Relaxed structures: AlN

Shear strain was applied to AlN between [1-100] and [0001]. The strain is the decrease of the right angle between them, in hundredths of a radian. Only the atoms relaxed in the strained cells.

AlN (P63mc), +1.12% shear strain between [1-100] and [0001], relaxed in PBEsol (VASP):
{"group": "Cm", "cell": {"a": 5.393, "b": 3.114, "c": 4.984, "beta": 90.64}, "sites": [["Al", "2a", 0.1663, 0.5, 0.001], ["Al", "2a", 0.333, 0, 0.501], ["N", "2a", 0.1671, 0.5, 0.619], ["N", "2a", 0.3337, 0, 0.119]]}

AlN (P63mc), +1.12% shear strain between [1-100] and [0001], relaxed in PBE (ABINIT):
{"group": "Cm", "cell": {"a": 5.422, "b": 3.13, "c": 5.019, "beta": 90.64}, "sites": [["Al", "2a", 0.1663, 0.5, 0.0007], ["Al", "2a", 0.333, 0, 0.5007], ["N", "2a", 0.167, 0.5, 0.6193], ["N", "2a", 0.3337, 0, 0.1193]]}

AlN (P63mc), +1.12% shear strain between [1-100] and [0001], relaxed in WC (SIESTA):
{"group": "Cm", "cell": {"a": 5.406, "b": 3.121, "c": 5.003, "beta": 90.64}, "sites": [["Al", "2a", 0.1663, 0.5, 0.0008], ["Al", "2a", 0.3329, 0, 0.5008], ["N", "2a", 0.1671, 0.5, 0.6192], ["N", "2a", 0.3337, 0, 0.1192]]}

AlN (P63mc), +2.25% shear strain between [1-100] and [0001], relaxed in PBEsol (VASP):
{"group": "Cm", "cell": {"a": 5.393, "b": 3.114, "c": 4.984, "beta": 91.29}, "sites": [["Al", "2a", 0.1659, 0.5, 0.001], ["Al", "2a", 0.3326, 0, 0.501], ["N", "2a", 0.1675, 0.5, 0.619], ["N", "2a", 0.334, 0, 0.119]]}

AlN (P63mc), +2.25% shear strain between [1-100] and [0001], relaxed in PBE (ABINIT):
{"group": "Cm", "cell": {"a": 5.422, "b": 3.13, "c": 5.019, "beta": 91.29}, "sites": [["Al", "2a", 0.1659, 0.5, 0.0007], ["Al", "2a", 0.3326, 0, 0.5007], ["N", "2a", 0.1675, 0.5, 0.6193], ["N", "2a", 0.334, 0, 0.1193]]}

AlN (P63mc), +2.25% shear strain between [1-100] and [0001], relaxed in WC (SIESTA):
{"group": "Cm", "cell": {"a": 5.406, "b": 3.121, "c": 5.003, "beta": 91.29}, "sites": [["Al", "2a", 0.1659, 0.5, 0.0007], ["Al", "2a", 0.3326, 0, 0.5007], ["N", "2a", 0.1675, 0.5, 0.6193], ["N", "2a", 0.334, 0, 0.1193]]}

AlN (P63mc), +3.38% shear strain between [1-100] and [0001], relaxed in PBEsol (VASP):
{"group": "Cm", "cell": {"a": 5.394, "b": 3.114, "c": 4.984, "beta": 91.94}, "sites": [["Al", "2a", 0.1655, 0.5, 0.0009], ["Al", "2a", 0.3322, 0, 0.5009], ["N", "2a", 0.1679, 0.5, 0.6191], ["N", "2a", 0.3343, 0, 0.1191]]}

AlN (P63mc), +3.38% shear strain between [1-100] and [0001], relaxed in PBE (ABINIT):
{"group": "Cm", "cell": {"a": 5.422, "b": 3.13, "c": 5.019, "beta": 91.94}, "sites": [["Al", "2a", 0.1656, 0.5, 0.0007], ["Al", "2a", 0.3323, 0, 0.5007], ["N", "2a", 0.1679, 0.5, 0.6193], ["N", "2a", 0.3343, 0, 0.1193]]}

AlN (P63mc), +3.38% shear strain between [1-100] and [0001], relaxed in WC (SIESTA):
{"group": "Cm", "cell": {"a": 5.407, "b": 3.121, "c": 5.003, "beta": 91.94}, "sites": [["Al", "2a", 0.1655, 0.5, 0.0007], ["Al", "2a", 0.3322, 0, 0.5007], ["N", "2a", 0.168, 0.5, 0.6193], ["N", "2a", 0.3343, 0, 0.1193]]}
